Relaxed structures: HfSnO4

Hydrostatic pressure was applied to HfSnO4. The atoms and the lattice relaxed at each pressure.

HfSnO4 (R-3m), at 10 GPa, relaxed in PBEsol (VASP):
{"group": "R-3m", "cell": {"a": 3.479, "c": 17.811}, "sites": [["Hf", "3a", 0, 0, 0], ["O", "6c", 0, 0, 0.1236], ["O", "6c", 0, 0, 0.3754], ["Sn", "3b", 0, 0, 0.5]]}

HfSnO4 (R-3m), at 15 GPa, relaxed in PBEsol (VASP):
{"group": "R-3m", "cell": {"a": 3.46, "c": 17.693}, "sites": [["Hf", "3a", 0, 0, 0], ["O", "6c", 0, 0, 0.1237], ["O", "6c", 0, 0, 0.3755], ["Sn", "3b", 0, 0, 0.5]]}

HfSnO4 (R-3m), at 20 GPa, relaxed in PBEsol (VASP):
{"group": "R-3m", "cell": {"a": 3.443, "c": 17.59}, "sites": [["Hf", "3a", 0, 0, 0], ["O", "6c", 0, 0, 0.1237], ["O", "6c", 0, 0, 0.3756], ["Sn", "3b", 0, 0, 0.5]]}
